Relaxed structures: In4GaP5

The amount of Si in In4GaP5 was varied, by putting it in place of one P atom (site 4 of 5) in cells of 30 and 10 atoms. In each cell the atoms and the lattice relaxed.

In4GaP5 (R3m), relaxed in PBEsol (VASP):
{"group": "R3m", "cell": {"a": 4.095, "c": 50.249}, "sites": [["Ga", "3a", 0, 0, 0.3998], ["In", "3a", 0, 0, 0.0021], ["In", "3a", 0, 0, 0.1992], ["In", "3a", 0, 0, 0.6007], ["In", "3a", 0, 0, 0.7977], ["P", "3a", 0, 0, 0.1487], ["P", "3a", 0, 0, 0.353], ["P", "3a", 0, 0, 0.5502], ["P", "3a", 0, 0, 0.7469], ["P", "3a", 0, 0, 0.9516]]}

Si substituting for P (site 4 of 5) in In4GaP5 (R3m), 6.67% Si, relaxed in PBEsol (VASP):
30
Lattice="0.0001 -7.1056 0.0279 -6.1512 -3.5527 0.0141 0.0004 2.4344 -16.7469" pbc="T T T"
In -4.113 -4.662 -16.609
In 0.001 -4.682 -16.6
In -2.038 -1.109 -16.623
P -2.067 -5.841 -15.73
P -4.083 -2.288 -15.744
P 0.001 -2.309 -15.733
Ga -4.101 -2.32 -13.364
Ga -2.05 -5.873 -13.35
Ga 0 -2.33 -13.348
P -4.099 -7.055 -12.705
P -2.051 -3.502 -12.719
Si 0 0.055 -12.724
In -4.099 -7.07 -10.154
In -2.052 -3.517 -10.168
In 0 0.023 -10.163
P 0 -4.696 -9.254
P -2.057 -1.15 -9.255
P -4.094 -4.702 -9.241
In -4.09 -4.721 -6.715
In 0 -4.714 -6.724
In -2.06 -1.168 -6.729
P -2.042 -5.901 -5.821
P -4.108 -2.349 -5.835
P 0 -2.34 -5.848
In -2.048 -5.909 -3.284
In -4.103 -2.356 -3.298
In 0 -2.355 -3.312
P -4.105 -7.086 -2.407
P -2.046 -3.534 -2.421
P 0 0.013 -2.427

Si substituting for P (site 4 of 5) in In4GaP5 (R3m), 20% Si, relaxed in PBEsol (VASP):
10
Lattice="2.0542 3.5583 0 2.0545 -3.5585 0 -2.0544 -1.1861 -16.8912" pbc="T T T"
In 2.054 -1.187 -16.81
P -0.001 -2.373 -15.918
Ga -0.001 -2.373 -13.551
Si -0.002 -0.001 -12.827
In 0 0 -10.235
P 2.054 -1.186 -9.303
In 2.055 -1.186 -6.777
P 2.055 1.186 -5.888
In 2.056 1.187 -3.347
P 0.001 0.001 -2.468
